Relaxed structures from a DFT study of As on P's site in BP (F-43m)

They can include metastable forms and reference structures, such as a clean host or a free molecule. Learned potentials proposed many of the starting structures, and made any amorphous part.

A periodic cell (AsB27P26), relaxed in r2SCAN:
54
Lattice="-6.8043 0 6.8043 0 6.8043 6.8043 -6.8043 6.8043 0" pbc="T T T"
B -2.266 2.269 0.004
B -4.534 4.538 0.004
B -4.534 2.27 2.271
B -0.04 2.313 2.313
B -6.8 4.537 2.27
B -9.069 6.808 2.27
B -4.49 6.762 2.312
P -3.399 3.403 3.396
P -5.663 5.664 3.405
P -7.944 7.945 3.406
B -4.534 0.003 4.538
B -6.801 2.268 4.539
B -9.07 4.538 4.54
B -4.535 4.537 4.54
B -6.8 6.807 4.54
B -9.071 9.073 4.541
B -4.535 9.072 4.539
B -6.801 11.342 4.54
P -5.666 3.41 5.659
P -7.935 5.672 5.665
P -3.4 5.672 5.665
P -10.197 7.942 5.658
P -5.667 7.94 5.666
P -7.935 10.207 5.666
B -4.496 2.308 6.767
B -6.801 4.538 6.81
B -9.069 6.806 6.809
B -4.533 6.806 6.808
B -0.034 6.767 6.766
B -6.801 9.073 6.808
B -9.069 11.342 6.809
P -7.943 3.411 7.935
P -10.196 5.664 7.935
P -5.668 5.673 7.934
As -12.472 7.939 7.938
P -7.935 7.94 7.933
P -3.4 7.94 7.933
P -10.196 10.217 7.93
P -5.667 10.207 7.932
P -7.943 12.468 7.93
B -9.07 4.538 9.074
B -6.802 6.807 9.075
B -9.07 9.073 9.074
B -11.34 11.342 9.075
P -7.935 5.672 10.2
P -10.195 7.936 10.21
P -5.667 7.94 10.2
P -12.475 10.216 10.21
P -7.937 10.208 10.201
P -10.203 12.476 10.201
B -9.069 6.807 11.344
P -7.942 7.938 12.463
P -10.204 10.208 12.468
P -12.473 12.469 12.461

A periodic cell (AsB64P63), relaxed in r2SCAN:
128
Lattice="-9.0723 0 9.0723 0 9.0723 9.0723 -9.0723 9.0723 0" pbc="T T T"
B -2.27 2.268 0.002
B -6.805 6.804 0.002
B -2.269 0.003 2.268
B -0.047 2.316 2.316
B -2.276 4.544 2.269
B -9.069 6.803 2.266
B -4.53 6.798 2.268
B -6.761 9.03 2.311
P -3.406 3.402 3.401
P -5.67 5.667 3.401
P -7.935 7.929 3.413
P -10.218 10.21 3.416
B -4.536 0 4.536
B -2.276 2.27 4.543
B -4.538 4.536 4.538
B -0.003 4.545 4.544
B -6.805 6.798 4.541
B -2.268 6.806 4.538
B -9.072 9.074 4.538
B -4.529 9.071 4.543
B -6.806 11.339 4.537
P -5.672 3.401 5.669
P -7.939 5.669 5.67
P -3.402 5.67 5.671
P -10.207 7.937 5.669
P -5.671 7.937 5.672
P -12.475 10.206 5.67
P -7.938 10.206 5.671
P -10.206 12.474 5.674
B -6.805 0.003 6.803
B -9.07 2.266 6.805
B -4.532 2.267 6.799
B -6.806 4.541 6.8
B -2.268 4.537 6.806
B -13.608 6.804 6.803
B -9.073 6.804 6.804
B -4.536 6.805 6.806
B -11.341 9.072 6.804
B -6.805 9.072 6.805
B -9.072 11.34 6.806
B -4.536 11.341 6.803
B -6.803 13.608 6.804
P -7.936 3.412 7.931
P -10.207 5.668 7.937
P -5.671 5.672 7.938
P -12.476 7.937 7.938
P -7.939 7.937 7.936
P -3.402 7.939 7.939
P -14.732 10.209 7.93
P -10.207 10.205 7.937
P -5.67 10.206 7.936
P -12.473 12.473 7.939
P -7.936 12.474 7.937
P -10.204 14.741 7.939
B -6.762 2.31 9.032
B -0.039 9.032 9.032
B -9.072 4.538 9.075
B -4.531 4.542 9.072
B -11.34 6.804 9.071
B -6.805 6.807 9.072
B -13.606 9.074 9.075
B -9.072 9.072 9.071
B -4.538 9.073 9.072
B -11.339 11.339 9.072
B -6.804 11.34 9.071
B -9.071 13.606 9.072
B -4.537 13.609 9.071
B -11.343 15.873 9.074
P -10.219 3.414 10.21
P -12.475 5.67 10.205
P -7.938 5.673 10.206
P -14.731 7.928 10.21
P -10.206 7.937 10.204
P -5.669 7.937 10.206
As -17.013 10.21 10.214
P -12.471 10.206 10.207
P -7.938 10.205 10.204
P -3.405 10.206 10.207
P -14.733 12.486 10.203
P -10.206 12.473 10.206
P -5.67 12.474 10.204
P -12.473 14.743 10.205
P -7.937 14.739 10.206
P -10.215 17.003 10.205
B -6.807 4.537 11.34
B -9.072 6.807 11.34
B -4.535 6.804 11.34
B -11.338 9.072 11.34
B -6.804 9.072 11.339
B -13.609 11.338 11.338
B -9.072 11.34 11.339
B -4.539 11.341 11.34
B -11.34 13.608 11.34
B -6.804 13.606 11.34
P -10.207 5.674 12.474
P -12.471 7.938 12.474
P -7.936 7.938 12.473
P -14.732 10.202 12.486
P -10.206 10.207 12.473
P -5.67 10.204 12.474
P -17.015 12.487 12.488
P -12.476 12.473 12.472
P -7.939 12.473 12.474
P -14.742 14.741 12.473
P -10.205 14.742 12.473
P -12.473 17.011 12.474
B -6.803 6.805 13.607
B -9.072 9.073 13.606
B -11.34 11.341 13.607
B -6.804 11.34 13.606
B -13.608 13.608 13.607
B -9.073 13.607 13.608
B -11.34 15.876 13.607
P -10.205 7.94 14.742
P -12.473 10.207 14.742
P -7.938 10.206 14.739
P -14.742 12.474 14.74
P -10.205 12.472 14.743
P -17.009 14.743 14.743
P -12.474 14.741 14.741
P -14.743 17.01 14.743
B -9.071 6.8 15.872
B -11.345 9.075 15.872
B -11.34 13.608 15.875
P -10.215 10.204 17.004
P -12.474 12.474 17.01
P -14.743 14.744 17.009
P -17.012 17.001 17.001

A periodic cell (AsB27P26), relaxed in HSE06:
54
Lattice="-6.8043 0 6.8043 0 6.8043 6.8043 -6.8043 6.8043 0" pbc="T T T"
B -2.266 2.269 0.004
B -4.534 4.538 0.004
B -4.534 2.27 2.271
B -0.04 2.313 2.313
B -6.8 4.537 2.27
B -9.069 6.808 2.27
B -4.49 6.762 2.312
P -3.399 3.403 3.396
P -5.663 5.664 3.405
P -7.944 7.945 3.406
B -4.534 0.003 4.538
B -6.801 2.268 4.539
B -9.07 4.538 4.54
B -4.535 4.537 4.54
B -6.8 6.807 4.54
B -9.071 9.073 4.541
B -4.535 9.072 4.539
B -6.801 11.342 4.54
P -5.666 3.41 5.659
P -7.935 5.672 5.665
P -3.4 5.672 5.665
P -10.197 7.942 5.658
P -5.667 7.94 5.666
P -7.935 10.207 5.666
B -4.496 2.308 6.767
B -6.801 4.538 6.81
B -9.069 6.806 6.809
B -4.533 6.806 6.808
B -0.034 6.767 6.766
B -6.801 9.073 6.808
B -9.069 11.342 6.809
P -7.943 3.411 7.935
P -10.196 5.664 7.935
P -5.668 5.673 7.934
As -12.472 7.939 7.938
P -7.935 7.94 7.933
P -3.4 7.94 7.933
P -10.196 10.217 7.93
P -5.667 10.207 7.932
P -7.943 12.468 7.93
B -9.07 4.538 9.074
B -6.802 6.807 9.075
B -9.07 9.073 9.074
B -11.34 11.342 9.075
P -7.935 5.672 10.2
P -10.195 7.936 10.21
P -5.667 7.94 10.2
P -12.475 10.216 10.21
P -7.937 10.208 10.201
P -10.203 12.476 10.201
B -9.069 6.807 11.344
P -7.942 7.938 12.463
P -10.204 10.208 12.468
P -12.473 12.469 12.461

A periodic cell (AsB27P26), relaxed in DD-RSH-CAM:
54
Lattice="-6.8043 0 6.8043 0 6.8043 6.8043 -6.8043 6.8043 0" pbc="T T T"
B -2.266 2.269 0.004
B -4.534 4.538 0.004
B -4.534 2.27 2.271
B -0.04 2.313 2.313
B -6.8 4.537 2.27
B -9.069 6.808 2.27
B -4.49 6.762 2.312
P -3.399 3.403 3.396
P -5.663 5.664 3.405
P -7.944 7.945 3.406
B -4.534 0.003 4.538
B -6.801 2.268 4.539
B -9.07 4.538 4.54
B -4.535 4.537 4.54
B -6.8 6.807 4.54
B -9.071 9.073 4.541
B -4.535 9.072 4.539
B -6.801 11.342 4.54
P -5.666 3.41 5.659
P -7.935 5.672 5.665
P -3.4 5.672 5.665
P -10.197 7.942 5.658
P -5.667 7.94 5.666
P -7.935 10.207 5.666
B -4.496 2.308 6.767
B -6.801 4.538 6.81
B -9.069 6.806 6.809
B -4.533 6.806 6.808
B -0.034 6.767 6.766
B -6.801 9.073 6.808
B -9.069 11.342 6.809
P -7.943 3.411 7.935
P -10.196 5.664 7.935
P -5.668 5.673 7.934
As -12.472 7.939 7.938
P -7.935 7.94 7.933
P -3.4 7.94 7.933
P -10.196 10.217 7.93
P -5.667 10.207 7.932
P -7.943 12.468 7.93
B -9.07 4.538 9.074
B -6.802 6.807 9.075
B -9.07 9.073 9.074
B -11.34 11.342 9.075
P -7.935 5.672 10.2
P -10.195 7.936 10.21
P -5.667 7.94 10.2
P -12.475 10.216 10.21
P -7.937 10.208 10.201
P -10.203 12.476 10.201
B -9.069 6.807 11.344
P -7.942 7.938 12.463
P -10.204 10.208 12.468
P -12.473 12.469 12.461
